Relaxed structures: TaW3Si8

One point defect at a time was put into TaW3Si8: Si vacancy (next to 5 Si, 2 Ta and 3 W); W vacancy (site 1 of 2). The perfect cell has 24 atoms. Its lattice was held, and the atoms relaxed.

A neutral Si vacancy (next to 5 Si, 2 Ta and 3 W) in TaW3Si8 (Fmmm), 24-atom cell, relaxed in PBE:
23
Lattice="-4.5835 -4.5835 0 4.5824 -4.5824 0 2.2912 -2.2912 7.9529" pbc="T T T"
W -4.497 -4.581 0.03
W -0.087 -4.586 0.03
Si -0.001 -6.874 1.342
Si -2.292 -4.583 1.34
Si 2.291 -4.583 1.258
Si 0 -2.291 1.355
Si -0.008 -9.156 2.664
Si -2.274 -6.882 2.663
Si 2.272 -6.866 2.663
Si 0.006 -4.592 2.664
W 2.291 -4.583 3.943
W 0 -2.291 3.926
W -0.001 -6.874 3.997
W -2.292 -4.583 3.958
Si 2.388 -6.869 5.34
Si 4.583 -4.627 5.292
Si -0.001 -4.539 5.292
Si 2.194 -2.296 5.34
Si 2.29 -9.166 6.619
Si -0.001 -6.874 6.59
Si 2.291 -4.583 6.618
Ta 4.58 -9.159 7.943
Ta 4.584 -4.589 7.943

A neutral W vacancy (site 1 of 2) in TaW3Si8 (Fmmm), 24-atom cell, relaxed in PBE:
{"group": "Cmmm", "cell": {"a": 6.48, "b": 15.906, "c": 6.482}, "sites": [["Si", "4i", 0, 0.1693, 0], ["Si", "4i", 0, 0.3328, 0], ["Si", "4j", 0, 0.168, 0.5], ["Si", "4j", 0, 0.3346, 0.5], ["Si", "16r", 0.2452, 0.0823, 0.2463], ["Ta", "2b", 0, 0.5, 0], ["Ta", "2d", 0, 0, 0.5], ["W", "2c", 0, 0.5, 0.5], ["W", "8m", 0.25, 0.25, 0.2489]]}
